Cubic TmMn12Fe from first principles

The starting structure is that of LaCoCu12 (Fm-3c), with La replaced by Tm, Cu replaced by Mn, and Co replaced by Fe.

VASP relaxed the atoms and the lattice in PBE, with PBE PAW potentials (Mn_pv, Fe_pv, Tm_3), a 520 eV cutoff, Gaussian smearing of 0.1 eV and 4×4×4 k-points along the computed cell's own vectors. The spins are collinear and spin–orbit coupling is left out, so no moment has an orbital part. An atom's moment is the part within a sphere round it, so the atoms' moments needn't add up to the cell's.

Computing times, on virtual CPUs of a shared Intel Xeon server
Method | k-points | Work | Runs | Total CPU time
PBE (VASP) | 4×4×4 | 1 cell of 28 atoms, relaxed | 3 | 2.9 h
A total includes any relaxation, mostly from another method's geometry, and further runs for band edges, spin states, other properties or references, whose cells and meshes can differ.

The 4f electrons of Tm are frozen in the core, as in Tm³⁺, so no computed moment includes theirs. By Hund's rules the free ion has 7 μB, from spin and orbit together, and a crystal's field can lower that. The PBE formation energy is against the pure elements, each relaxed by the same method, and has no fitted corrections. In a test on known compounds, such values lay typically 0.05 eV per atom from measured enthalpies, and over 0.18 in one case of ten.

The crystal is cubic, Fm-3c (No. 226), with a = 11.080 Å. These and the sites are of the conventional cell, and the computed one has 28 atoms.

Element | Site | Position | Spin moment in PBE, without the 4f electrons of Tm (μB)
Mn | 96i | 0, 0.1771, 0.1244 | 0.00
Fe | 8b | 0, 0, 0 | 0.00
Tm | 8a | 1/4, 1/4, 1/4 | 0.00

Property | Method and value
Net spin moment of the 28-atom cell, without the 4f electrons of Tm | PBE gives 0.00 μB
Formation energy | PBE gives 0.053 eV/atom
Volume | PBE gives 12.15 Å³ per atom

In PBE the state given has no atom with a moment of 0.1 μB or more, and no gap or one of under 0.1 eV. Its spins started with sizes of 4 μB on Mn and 3 μB on Fe. The crystal was relaxed from a start with parallel spins. No antiparallel start was tried, and one might keep its moments. The relaxation kept the symmetry of the atoms and their starting spins. Any distortions of under 0.02 Å were then averaged out.

As the formation energy is positive, the crystal is unstable against its elements in this method.